Relaxed structures: Cu2MnSnS4

The amount of Br in Cu2MnSnS4 was varied, by putting it in place of one S atom in cells of 32, 16 and 8 atoms. In each cell the atoms and the lattice relaxed.

Cu2MnSnS4 (I-42m), spin-polarized, relaxed in PBE (our DFT code):
{"group": "I-42m", "cell": {"a": 5.511, "c": 10.889}, "sites": [["Cu", "4d", 0, 0.5, 0.25], ["Mn", "2a", 0, 0, 0], ["S", "8i", 0.2434, 0.2434, 0.8653], ["Sn", "2b", 0, 0, 0.5]]}

Cu2MnSnS4 (I-42m), spin-polarized, relaxed in LAK (VASP):
{"group": "I-42m", "cell": {"a": 5.57, "c": 10.979}, "sites": [["Cu", "4d", 0, 0.5, 0.25], ["Mn", "2a", 0, 0, 0], ["S", "8i", 0.2497, 0.2497, 0.3676], ["Sn", "2b", 0, 0, 0.5]]}

Br substituting for S in Cu2MnSnS4 (I-42m), 6.25% Br, spin-polarized, relaxed in PBE (our DFT code):
32
Lattice="5.5519 -5.5519 0.0041 -5.5638 -5.5638 0 5.5538 0.01 -10.9543" pbc="T T T"
Mn 5.527 -11.09 -10.896
Sn 2.743 -8.307 -10.912
Sn 2.772 -2.772 -10.938
S 4.171 -9.735 -9.453
S 6.871 -6.871 -9.526
S 4.219 -4.219 -9.521
S 1.329 -6.892 -9.441
Cu 5.548 -8.293 -8.244
Cu 2.775 -5.523 -8.245
Cu 8.293 -5.548 -8.244
Cu 5.523 -2.775 -8.245
S 4.126 -6.947 -6.974
S 6.947 -4.126 -6.974
S 1.489 -4.028 -7.043
S 4.028 -1.489 -7.043
Sn -0.096 -5.468 -5.666
Mn 2.884 -8.447 -5.585
Sn 5.554 -5.554 -5.485
Mn 2.739 -2.739 -5.542
S 4.101 -4.101 -4.065
Br 1.494 -7.058 -3.956
S -1.452 -4.112 -3.985
S 1.417 -1.417 -4.019
Cu -2.777 -5.574 -2.789
Cu 0.01 -2.787 -2.789
Cu -0.292 -8.682 -2.387
Cu 3.118 -5.272 -2.387
S -1.396 -6.914 -1.462
S 1.35 -4.168 -1.462
S 1.378 -9.839 -1.417
S 4.275 -6.942 -1.417
Mn -0.007 -5.557 -0.046

Br substituting for S in Cu2MnSnS4 (I-42m), 12.5% Br, spin-polarized, relaxed in PBE (our DFT code):
16
Lattice="-2.7833 2.7833 -5.5022 2.8051 -2.8051 -5.5244 -5.6436 -5.6436 0" pbc="T T T"
Cu -5.277 -2.518 -7.921
Cu -3.126 -0.366 -7.921
S -4.026 -4.165 -7.05
S -1.479 -1.617 -7.05
Sn -0.109 0.109 -5.71
Mn -2.86 -2.784 -5.579
Mn -2.66 2.66 -5.61
Sn -0.035 -5.608 -5.491
S -1.521 -4.122 -4.102
S -4.155 -1.488 -4.055
Br 1.498 -1.498 -4.05
S -1.46 1.46 -3.978
Cu -5.6 -2.838 -2.844
Cu -2.805 -0.044 -2.844
S -4.273 -4.236 -1.478
S -1.407 -1.37 -1.478

Br substituting for S in Cu2MnSnS4 (I-42m), 25% Br, spin-polarized, relaxed in PBE (our DFT code):
8
Lattice="-5.7722 -0.1137 -0.0257 -0.1137 -5.7722 0.0257 -2.9166 -2.9693 5.5242" pbc="T T T"
S -4.452 -1.434 1.439
Br -1.373 -4.513 1.54
Cu -3.31 -6.095 2.998
Cu -5.563 -2.689 2.972
S -7.508 -7.513 3.984
S -4.259 -4.264 3.984
Sn -5.918 -5.854 5.343
Mn -8.574 -3.198 5.336

Br substituting for S in Cu2MnSnS4 (I-42m), 25% Br, spin-polarized, relaxed in LAK (VASP):
8
Lattice="-5.7689 0.0605 -0.0997 0.0605 -5.7689 0.0997 -2.7553 -2.9531 5.6476" pbc="T T T"
S -4.362 -1.346 1.355
Br -1.154 -4.554 1.685
Cu -5.476 -2.581 2.959
Cu -3.067 -6.001 3.059
S -7.192 -7.201 4.067
S -4.216 -4.225 4.067
Mn -8.404 -3.013 5.401
Sn -5.652 -5.764 5.543
